Relaxed structures: NaNiO2

Shear strain was applied to NaNiO2 between [100] and [010]. The strain is the decrease of the right angle between them, in hundredths of a radian. Indices refer to the conventional cell of the ordered crystal (P21/c). Only the atoms relaxed in the strained cells.

NaNiO2 (P21/c), spin-polarized, relaxed in HSE12s:
{"group": "P2_1/c", "cell": {"a": 5.425, "b": 2.983, "c": 4.936, "beta": 105.91}, "sites": [["Na", "2a", 0, 0, 0], ["Ni", "2d", 0.5, 0, 0.5], ["O", "4e", 0.3083, 0.0495, 0.7611]]}

NaNiO2 (P21/c), +1.5% shear strain between [100] and [010], spin-polarized, relaxed in r2SCAN:
{"group": "P-1", "cell": {"a": 3.003, "b": 5.004, "c": 5.418, "alpha": 73.57, "beta": 89.14, "gamma": 89.75}, "sites": [["Na", "1a", 0, 0, 0], ["Na", "1e", 0.5, 0.5, 0], ["Ni", "1f", 0.5, 0, 0.5], ["Ni", "1g", 0, 0.5, 0.5], ["O", "2i", 0.0484, 0.2374, 0.3071], ["O", "2i", 0.4574, 0.7379, 0.3061]]}

NaNiO2 (P21/c), +1.5% shear strain between [100] and [010], spin-polarized, relaxed in PBEsol:
{"group": "P-1", "cell": {"a": 3.01, "b": 5.027, "c": 5.395, "alpha": 73.23, "beta": 89.14, "gamma": 89.75}, "sites": [["Na", "1a", 0, 0, 0], ["Na", "1e", 0.5, 0.5, 0], ["Ni", "1f", 0.5, 0, 0.5], ["Ni", "1g", 0, 0.5, 0.5], ["O", "2i", 0.048, 0.2354, 0.3102], ["O", "2i", 0.4575, 0.7359, 0.309]]}

NaNiO2 (P21/c), +1.5% shear strain between [100] and [010], spin-polarized, relaxed in r2SCAN+rVV10:
{"group": "P-1", "cell": {"a": 2.992, "b": 4.991, "c": 5.395, "alpha": 73.48, "beta": 89.14, "gamma": 89.75}, "sites": [["Na", "1a", 0, 0, 0], ["Na", "1e", 0.5, 0.5, 0], ["Ni", "1f", 0.5, 0, 0.5], ["Ni", "1g", 0, 0.5, 0.5], ["O", "2i", 0.0469, 0.2376, 0.3062], ["O", "2i", 0.4588, 0.7381, 0.3052]]}

NaNiO2 (P21/c), +1.5% shear strain between [100] and [010], spin-polarized, relaxed in HSE06:
{"group": "P-1", "cell": {"a": 3.001, "b": 4.972, "c": 5.443, "alpha": 73.97, "beta": 89.14, "gamma": 89.76}, "sites": [["Na", "1a", 0, 0, 0], ["Na", "1e", 0.5, 0.5, 0], ["Ni", "1f", 0.5, 0, 0.5], ["Ni", "1g", 0, 0.5, 0.5], ["O", "2i", 0.0526, 0.2382, 0.3086], ["O", "2i", 0.4538, 0.7386, 0.3077]]}

NaNiO2 (P21/c), +1.5% shear strain between [100] and [010], spin-polarized, relaxed in HSE12s:
{"group": "P-1", "cell": {"a": 2.983, "b": 4.936, "c": 5.424, "alpha": 74.09, "beta": 89.14, "gamma": 89.76}, "sites": [["Na", "1a", 0, 0, 0], ["Na", "1e", 0.5, 0.5, 0], ["Ni", "1f", 0.5, 0, 0.5], ["Ni", "1g", 0, 0.5, 0.5], ["O", "2i", 0.0527, 0.2387, 0.3087], ["O", "2i", 0.4538, 0.739, 0.3079]]}

NaNiO2 (P21/c), +3% shear strain between [100] and [010], spin-polarized, relaxed in r2SCAN:
{"group": "P-1", "cell": {"a": 3.003, "b": 5.004, "c": 5.418, "alpha": 73.57, "beta": 88.28, "gamma": 89.51}, "sites": [["Na", "1a", 0, 0, 0], ["Na", "1e", 0.5, 0.5, 0], ["Ni", "1f", 0.5, 0, 0.5], ["Ni", "1g", 0, 0.5, 0.5], ["O", "2i", 0.0514, 0.2371, 0.3077], ["O", "2i", 0.4604, 0.738, 0.3056]]}

NaNiO2 (P21/c), +3% shear strain between [100] and [010], spin-polarized, relaxed in PBEsol:
{"group": "P-1", "cell": {"a": 3.01, "b": 5.027, "c": 5.396, "alpha": 73.23, "beta": 88.28, "gamma": 89.5}, "sites": [["Na", "1a", 0, 0, 0], ["Na", "1e", 0.5, 0.5, 0], ["Ni", "1f", 0.5, 0, 0.5], ["Ni", "1g", 0, 0.5, 0.5], ["O", "2i", 0.0507, 0.235, 0.3108], ["O", "2i", 0.4603, 0.736, 0.3084]]}

NaNiO2 (P21/c), +3% shear strain between [100] and [010], spin-polarized, relaxed in r2SCAN+rVV10:
{"group": "P-1", "cell": {"a": 2.992, "b": 4.991, "c": 5.395, "alpha": 73.48, "beta": 88.28, "gamma": 89.51}, "sites": [["Na", "1a", 0, 0, 0], ["Na", "1e", 0.5, 0.5, 0], ["Ni", "1f", 0.5, 0, 0.5], ["Ni", "1g", 0, 0.5, 0.5], ["O", "2i", 0.0498, 0.2372, 0.3068], ["O", "2i", 0.4617, 0.7382, 0.3047]]}

NaNiO2 (P21/c), +3% shear strain between [100] and [010], spin-polarized, relaxed in HSE06:
{"group": "P-1", "cell": {"a": 3.001, "b": 4.972, "c": 5.443, "alpha": 73.97, "beta": 88.28, "gamma": 89.51}, "sites": [["Na", "1a", 0, 0, 0], ["Na", "1e", 0.5, 0.5, 0], ["Ni", "1f", 0.5, 0, 0.5], ["Ni", "1g", 0, 0.5, 0.5], ["O", "2i", 0.0558, 0.2379, 0.309], ["O", "2i", 0.4569, 0.7387, 0.3074]]}

NaNiO2 (P21/c), +3% shear strain between [100] and [010], spin-polarized, relaxed in HSE12s:
{"group": "P-1", "cell": {"a": 2.984, "b": 4.936, "c": 5.425, "alpha": 74.09, "beta": 88.28, "gamma": 89.51}, "sites": [["Na", "1a", 0, 0, 0], ["Na", "1e", 0.5, 0.5, 0], ["Ni", "1f", 0.5, 0, 0.5], ["Ni", "1g", 0, 0.5, 0.5], ["O", "2i", 0.056, 0.2384, 0.309], ["O", "2i", 0.457, 0.7391, 0.3075]]}

NaNiO2 (P21/c), +4.5% shear strain between [100] and [010], spin-polarized, relaxed in r2SCAN:
{"group": "P-1", "cell": {"a": 3.004, "b": 5.004, "c": 5.419, "alpha": 73.57, "beta": 87.42, "gamma": 89.26}, "sites": [["Na", "1a", 0, 0, 0], ["Na", "1e", 0.5, 0.5, 0], ["Ni", "1f", 0.5, 0, 0.5], ["Ni", "1g", 0, 0.5, 0.5], ["O", "2i", 0.0543, 0.2366, 0.3083], ["O", "2i", 0.4634, 0.738, 0.3051]]}

NaNiO2 (P21/c), +4.5% shear strain between [100] and [010], spin-polarized, relaxed in PBEsol:
{"group": "P-1", "cell": {"a": 3.01, "b": 5.027, "c": 5.396, "alpha": 73.23, "beta": 87.42, "gamma": 89.26}, "sites": [["Na", "1a", 0, 0, 0], ["Na", "1e", 0.5, 0.5, 0], ["Ni", "1f", 0.5, 0, 0.5], ["Ni", "1g", 0, 0.5, 0.5], ["O", "2i", 0.0532, 0.2346, 0.3115], ["O", "2i", 0.4632, 0.736, 0.3079]]}

NaNiO2 (P21/c), +4.5% shear strain between [100] and [010], spin-polarized, relaxed in r2SCAN+rVV10:
{"group": "P-1", "cell": {"a": 2.993, "b": 4.991, "c": 5.396, "alpha": 73.47, "beta": 87.42, "gamma": 89.26}, "sites": [["Na", "1a", 0, 0, 0], ["Na", "1e", 0.5, 0.5, 0], ["Ni", "1f", 0.5, 0, 0.5], ["Ni", "1g", 0, 0.5, 0.5], ["O", "2i", 0.0526, 0.2367, 0.3074], ["O", "2i", 0.4646, 0.7382, 0.3042]]}

NaNiO2 (P21/c), +4.5% shear strain between [100] and [010], spin-polarized, relaxed in HSE06:
{"group": "P-1", "cell": {"a": 3.002, "b": 4.972, "c": 5.444, "alpha": 73.97, "beta": 87.42, "gamma": 89.27}, "sites": [["Na", "1a", 0, 0, 0], ["Na", "1e", 0.5, 0.5, 0], ["Ni", "1f", 0.5, 0, 0.5], ["Ni", "1g", 0, 0.5, 0.5], ["O", "2i", 0.0591, 0.2375, 0.3095], ["O", "2i", 0.4603, 0.7387, 0.307]]}

NaNiO2 (P21/c), +4.5% shear strain between [100] and [010], spin-polarized, relaxed in HSE12s:
{"group": "P-1", "cell": {"a": 2.984, "b": 4.936, "c": 5.425, "alpha": 74.09, "beta": 87.42, "gamma": 89.27}, "sites": [["Na", "1a", 0, 0, 0], ["Na", "1e", 0.5, 0.5, 0], ["Ni", "1f", 0.5, 0, 0.5], ["Ni", "1g", 0, 0.5, 0.5], ["O", "2i", 0.0594, 0.2379, 0.3095], ["O", "2i", 0.4605, 0.7391, 0.3072]]}
